Relaxed structures: LaRh

In LaRh, a fraction x of the La atoms was replaced by Y. Every composition used one cell of 8 atoms with 4 of these sites, and the atoms and the lattice relaxed.

LaRh (P21/m), relaxed in r2SCAN+SOC (our DFT code):
{"group": "P2_1/m", "cell": {"a": 3.97, "b": 4.138, "c": 6.082, "beta": 109.03}, "sites": [["La", "2e", 0.1386, 0.75, 0.2769], ["Rh", "2e", 0.4119, 0.75, 0.8241]]}

LaRh (P21/m), relaxed in BLYP (SIESTA):
{"group": "P2_1/m", "cell": {"a": 4.09, "b": 4.329, "c": 6.151, "beta": 109.34}, "sites": [["La", "2e", 0.1395, 0.75, 0.278], ["Rh", "2e", 0.4099, 0.75, 0.821]]}

La3YRh4 (Cm), relaxed in PBEsol (our DFT code):
{"group": "Cm", "cell": {"a": 7.782, "b": 8.26, "c": 5.82, "beta": 109.49}, "sites": [["La", "2a", 0.1965, 0, 0.281], ["La", "4b", 0.0545, 0.2494, 0.7179], ["Rh", "2a", 0.3247, 0.5, 0.8205], ["Rh", "2a", 0.338, 0, 0.8317], ["Rh", "4b", 0.4195, 0.2526, 0.1773], ["Y", "2a", 0.1928, 0.5, 0.2764]]}

La3YRh4 (Cm), relaxed in N12 (VASP):
{"group": "Cm", "cell": {"a": 7.761, "b": 8.443, "c": 5.818, "beta": 109.5}, "sites": [["La", "2a", 0.1983, 0, 0.2816], ["La", "4b", 0.0545, 0.2471, 0.7181], ["Rh", "2a", 0.322, 0.5, 0.8219], ["Rh", "2a", 0.3421, 0, 0.8366], ["Rh", "4b", 0.4186, 0.2541, 0.174], ["Y", "2a", 0.1914, 0.5, 0.2756]]}

La3YRh4 (Cm), relaxed in HSE12+SOC (our DFT code):
{"group": "Cm", "cell": {"a": 7.836, "b": 8.417, "c": 5.873, "beta": 109.58}, "sites": [["La", "2a", 0.1948, 0, 0.2778], ["La", "4b", 0.0547, 0.2506, 0.719], ["Rh", "2a", 0.3248, 0.5, 0.8175], ["Rh", "2a", 0.338, 0, 0.8308], ["Rh", "4b", 0.42, 0.2522, 0.1808], ["Y", "2a", 0.193, 0.5, 0.2743]]}

LaYRh2 (Pm), relaxed in r2SCAN (our DFT code):
{"group": "Pm", "cell": {"a": 3.899, "b": 4.18, "c": 5.806, "beta": 109.6}, "sites": [["La", "1b", 0.8564, 0.5, 0.7129], ["Rh", "1a", 0.4164, 0, 0.8328], ["Rh", "1b", 0.5892, 0.5, 0.1784], ["Y", "1a", 0.138, 0, 0.276]]}

LaYRh2 (Pm), relaxed in PBEsol (our DFT code):
{"group": "Pm", "cell": {"a": 3.841, "b": 4.164, "c": 5.707, "beta": 109.66}, "sites": [["La", "1b", 0.8569, 0.5, 0.7134], ["Rh", "1a", 0.4159, 0, 0.8315], ["Rh", "1b", 0.5888, 0.5, 0.178], ["Y", "1a", 0.1384, 0, 0.2771]]}

LaYRh2 (Pm), relaxed in N12 (VASP):
{"group": "Pm", "cell": {"a": 3.809, "b": 4.258, "c": 5.708, "beta": 109.47}, "sites": [["La", "1a", 0.8578, 0, 0.7141], ["Rh", "1a", 0.5868, 0, 0.1757], ["Rh", "1b", 0.418, 0.5, 0.834], ["Y", "1b", 0.1374, 0.5, 0.2761]]}

LaYRh2 (started in Pm), relaxed in r2SCAN+SOC (our DFT code):
{"group": "Amm2", "cell": {"a": 4.185, "b": 3.902, "c": 10.914}, "sites": [["La", "2a", 0, 0, 0.8562], ["Rh", "2a", 0, 0, 0.5889], ["Rh", "2b", 0.5, 0, 0.4166], ["Y", "2b", 0.5, 0, 0.1381]]}

LaYRh2 (started in Pm), relaxed in HSE06 (our DFT code):
{"group": "Amm2", "cell": {"a": 4.226, "b": 3.867, "c": 10.845}, "sites": [["La", "2b", 0.5, 0, 0.8569], ["Rh", "2a", 0, 0, 0.415], ["Rh", "2b", 0.5, 0, 0.5911], ["Y", "2a", 0, 0, 0.1371]]}

LaYRh2 (Pm), relaxed in HSE12+SOC (our DFT code):
{"group": "Pm", "cell": {"a": 3.858, "b": 4.238, "c": 5.749, "beta": 109.6}, "sites": [["La", "1a", 0.857, 0, 0.7138], ["Rh", "1a", 0.5915, 0, 0.1829], ["Rh", "1b", 0.4148, 0.5, 0.8298], ["Y", "1b", 0.1367, 0.5, 0.2734]]}

LaYRh2 (Pm), relaxed in BLYP (SIESTA):
{"group": "Pm", "cell": {"a": 3.995, "b": 4.299, "c": 5.932, "beta": 109.67}, "sites": [["La", "1b", 0.8564, 0.5, 0.7129], ["Rh", "1a", 0.4153, 0, 0.8306], ["Rh", "1b", 0.5905, 0.5, 0.1811], ["Y", "1a", 0.1377, 0, 0.2754]]}

LaY3Rh4 (Cm), relaxed in PBEsol (our DFT code):
{"group": "Cm", "cell": {"a": 7.575, "b": 8.343, "c": 5.631, "beta": 109.69}, "sites": [["La", "2a", 0.3008, 0, 0.7112], ["Rh", "2a", 0.1616, 0, 0.1692], ["Rh", "2a", 0.1757, 0.5, 0.1779], ["Rh", "4b", 0.0829, 0.2523, 0.832], ["Y", "2a", 0.3056, 0.5, 0.717], ["Y", "4b", 0.4453, 0.2481, 0.2804]]}

LaY3Rh4 (Cm), relaxed in N12 (VASP):
{"group": "Cm", "cell": {"a": 7.494, "b": 8.519, "c": 5.629, "beta": 109.51}, "sites": [["La", "2a", 0.299, 0, 0.7116], ["Rh", "2a", 0.1546, 0, 0.1661], ["Rh", "2a", 0.1826, 0.5, 0.1781], ["Rh", "4b", 0.0832, 0.2536, 0.8337], ["Y", "2a", 0.3068, 0.5, 0.7177], ["Y", "4b", 0.4453, 0.2445, 0.2795]]}

LaY3Rh4 (Cm), relaxed in HSE12+SOC (our DFT code):
{"group": "Cm", "cell": {"a": 7.584, "b": 8.501, "c": 5.654, "beta": 109.62}, "sites": [["La", "2a", 0.301, 0, 0.7125], ["Rh", "2a", 0.1607, 0, 0.1727], ["Rh", "2a", 0.1796, 0.5, 0.1856], ["Rh", "4b", 0.0818, 0.2528, 0.828], ["Y", "2a", 0.306, 0.5, 0.7196], ["Y", "4b", 0.4446, 0.2476, 0.2768]]}

YRh (P21/m), relaxed in r2SCAN (our DFT code):
{"group": "P2_1/m", "cell": {"a": 3.815, "b": 4.154, "c": 5.644, "beta": 109.7}, "sites": [["Rh", "2e", 0.4161, 0.25, 0.832], ["Y", "2e", 0.1425, 0.25, 0.285]]}

YRh (P21/m), relaxed in PBEsol (our DFT code):
{"group": "P2_1/m", "cell": {"a": 3.738, "b": 4.176, "c": 5.554, "beta": 109.61}, "sites": [["Rh", "2e", 0.4159, 0.25, 0.8318], ["Y", "2e", 0.1422, 0.25, 0.2845]]}

YRh (P21/m), relaxed in N12 (VASP):
{"group": "P2_1/m", "cell": {"a": 3.681, "b": 4.271, "c": 5.543, "beta": 109.36}, "sites": [["Rh", "2e", 0.4162, 0.25, 0.8324], ["Y", "2e", 0.1418, 0.25, 0.2837]]}

YRh (P21/m), relaxed in r2SCAN+SOC (our DFT code):
{"group": "P2_1/m", "cell": {"a": 3.828, "b": 4.145, "c": 5.644, "beta": 109.81}, "sites": [["Rh", "2e", 0.4163, 0.25, 0.8325], ["Y", "2e", 0.1427, 0.25, 0.2855]]}

YRh (P21/m), relaxed in HSE06 (our DFT code):
{"group": "P2_1/m", "cell": {"a": 3.735, "b": 4.253, "c": 5.575, "beta": 109.55}, "sites": [["Rh", "2e", 0.4135, 0.75, 0.8266], ["Y", "2e", 0.1407, 0.75, 0.2815]]}

YRh (P21/m), relaxed in HSE12+SOC (our DFT code):
{"group": "P2_1/m", "cell": {"a": 3.717, "b": 4.277, "c": 5.555, "beta": 109.5}, "sites": [["Rh", "2e", 0.4129, 0.75, 0.8252], ["Y", "2e", 0.1401, 0.75, 0.2805]]}

YRh (P21/m), relaxed in BLYP (SIESTA):
{"group": "P2_1/m", "cell": {"a": 3.881, "b": 4.266, "c": 5.737, "beta": 109.74}, "sites": [["Rh", "2e", 0.413, 0.25, 0.8262], ["Y", "2e", 0.1423, 0.25, 0.2846]]}
